Relaxed structures: HfTiAsP

In HfTiAsP, one Hf atom in 8 was replaced by Na, Sc or Zr. All runs used one cell of 32 atoms, in which the atoms and the lattice relaxed.

HfTiAsP (P-6m2), relaxed in PBEsol (GPAW):
{"group": "P-6m2", "cell": {"a": 3.606, "c": 12.146}, "sites": [["As", "1b", 0, 0, 0.5], ["As", "1e", "2/3", "1/3", 0], ["Hf", "2i", "2/3", "1/3", 0.356], ["P", "2h", "1/3", "2/3", 0.2361], ["Ti", "2g", 0, 0, 0.1331]]}

Na substituting for Hf in HfTiAsP (P-6m2), 1 in 8, relaxed in r2SCAN (VASP):
{"group": "P3m1", "cell": {"a": 7.3, "c": 12.245}, "sites": [["As", "1a", 0, 0, 0.9999], ["As", "1c", "2/3", "1/3", 0.4999], ["As", "3d", 0.001, 0.5005, 0.9986], ["As", "3d", 0.1693, 0.3386, 0.504], ["Hf", "1a", 0, 0, 0.6408], ["Hf", "3d", 0.0001, 0.5001, 0.3573], ["Hf", "3d", 0.0035, 0.5018, 0.6432], ["Na", "1a", 0, 0, 0.3651], ["P", "1b", "1/3", "2/3", 0.2384], ["P", "1b", "1/3", "2/3", 0.7646], ["P", "3d", 0.3332, 0.1666, 0.7614], ["P", "3d", 0.338, 0.169, 0.2368], ["Ti", "1c", "2/3", "1/3", 0.126], ["Ti", "1c", "2/3", "1/3", 0.8671], ["Ti", "3d", 0.1653, 0.3306, 0.867], ["Ti", "3d", 0.1677, 0.3353, 0.1311]]}

Na substituting for Hf in HfTiAsP (P-6m2), 1 in 8, relaxed in PBEsol (GPAW):
{"group": "P3m1", "cell": {"a": 7.228, "c": 12.214}, "sites": [["As", "1a", 0, 0, 0.9996], ["As", "1c", "2/3", "1/3", 0.4998], ["As", "3d", 0.0006, 0.5003, 0.9985], ["As", "3d", 0.1693, 0.3386, 0.5036], ["Hf", "1a", 0, 0, 0.642], ["Hf", "3d", 0, 0.5, 0.3564], ["Hf", "3d", 0.0028, 0.5014, 0.644], ["Na", "1a", 0, 0, 0.3651], ["P", "1b", "1/3", "2/3", 0.2363], ["P", "1b", "1/3", "2/3", 0.7661], ["P", "3d", 0.3333, 0.1667, 0.7631], ["P", "3d", 0.3355, 0.1677, 0.2356], ["Ti", "1c", "2/3", "1/3", 0.1267], ["Ti", "1c", "2/3", "1/3", 0.8674], ["Ti", "3d", 0.1653, 0.3306, 0.8673], ["Ti", "3d", 0.1677, 0.3354, 0.1305]]}

Sc substituting for Hf in HfTiAsP (P-6m2), 1 in 8, relaxed in r2SCAN (VASP):
{"group": "P3m1", "cell": {"a": 7.28, "c": 12.213}, "sites": [["As", "1a", 0, 0, 0], ["As", "1c", "2/3", "1/3", 0.5003], ["As", "3d", 0.1671, 0.3342, 0.501], ["As", "3d", 0.5, 0, 0.9995], ["Hf", "1a", 0, 0, 0.6429], ["Hf", "3d", 0.0012, 0.5006, 0.6431], ["Hf", "3d", 0.5002, 0.0003, 0.3569], ["P", "1b", "1/3", "2/3", 0.2382], ["P", "1b", "1/3", "2/3", 0.7628], ["P", "3d", 0.3334, 0.1667, 0.7619], ["P", "3d", 0.3335, 0.1667, 0.2379], ["Sc", "1a", 0, 0, 0.3598], ["Ti", "1c", "2/3", "1/3", 0.1312], ["Ti", "1c", "2/3", "1/3", 0.8664], ["Ti", "3d", 0.1663, 0.3326, 0.8666], ["Ti", "3d", 0.1674, 0.3348, 0.1324]]}

Sc substituting for Hf in HfTiAsP (P-6m2), 1 in 8, relaxed in PBEsol (GPAW):
{"group": "P3m1", "cell": {"a": 7.211, "c": 12.168}, "sites": [["As", "1a", 0, 0, 0], ["As", "1c", "2/3", "1/3", 0.5003], ["As", "3d", 0.1666, 0.3332, 0.5005], ["As", "3d", 0.5002, 0.0003, 0.9996], ["Hf", "1a", 0, 0, 0.6435], ["Hf", "3d", 0.0012, 0.5006, 0.6436], ["Hf", "3d", 0.5002, 0.0003, 0.3563], ["P", "1b", "1/3", "2/3", 0.2364], ["P", "1b", "1/3", "2/3", 0.7645], ["P", "3d", 0.3319, 0.1659, 0.2366], ["P", "3d", 0.3335, 0.1667, 0.7636], ["Sc", "1a", 0, 0, 0.3586], ["Ti", "1c", "2/3", "1/3", 0.1318], ["Ti", "1c", "2/3", "1/3", 0.8668], ["Ti", "3d", 0.1663, 0.3327, 0.867], ["Ti", "3d", 0.1674, 0.3347, 0.1321]]}

Zr substituting for Hf in HfTiAsP (P-6m2), 1 in 8, relaxed in r2SCAN (VASP):
{"group": "P3m1", "cell": {"a": 7.284, "c": 12.198}, "sites": [["As", "1a", 0, 0, 0], ["As", "1c", "2/3", "1/3", 0.5002], ["As", "3d", 0.0005, 0.5002, 0.9998], ["As", "3d", 0.1675, 0.3349, 0.5009], ["Hf", "1a", 0, 0, 0.6435], ["Hf", "3d", 0.0001, 0.5, 0.6438], ["Hf", "3d", 0.5001, 0.0001, 0.3567], ["P", "1b", "1/3", "2/3", 0.238], ["P", "1b", "1/3", "2/3", 0.7624], ["P", "3d", 0.3332, 0.1666, 0.7622], ["P", "3d", 0.3358, 0.1679, 0.2369], ["Ti", "1c", "2/3", "1/3", 0.1324], ["Ti", "1c", "2/3", "1/3", 0.8666], ["Ti", "3d", 0.1666, 0.3332, 0.1334], ["Ti", "3d", 0.1666, 0.3332, 0.8666], ["Zr", "1a", 0, 0, 0.3563]]}

Zr substituting for Hf in HfTiAsP (P-6m2), 1 in 8, relaxed in PBEsol (GPAW):
{"group": "P3m1", "cell": {"a": 7.214, "c": 12.156}, "sites": [["As", "1a", 0, 0, 0], ["As", "1c", "2/3", "1/3", 0.5001], ["As", "3d", 0.0003, 0.5002, 0.9999], ["As", "3d", 0.1671, 0.3342, 0.5006], ["Hf", "1a", 0, 0, 0.644], ["Hf", "3d", 0.0001, 0.5, 0.6442], ["Hf", "3d", 0.5, 0.0001, 0.3561], ["P", "1b", "1/3", "2/3", 0.2361], ["P", "1b", "1/3", "2/3", 0.7641], ["P", "3d", 0.3333, 0.1666, 0.764], ["P", "3d", 0.3349, 0.1675, 0.2354], ["Ti", "1c", "2/3", "1/3", 0.1324], ["Ti", "1c", "2/3", "1/3", 0.8669], ["Ti", "3d", 0.1666, 0.3331, 0.1331], ["Ti", "3d", 0.1666, 0.3333, 0.8669], ["Zr", "1a", 0, 0, 0.3555]]}
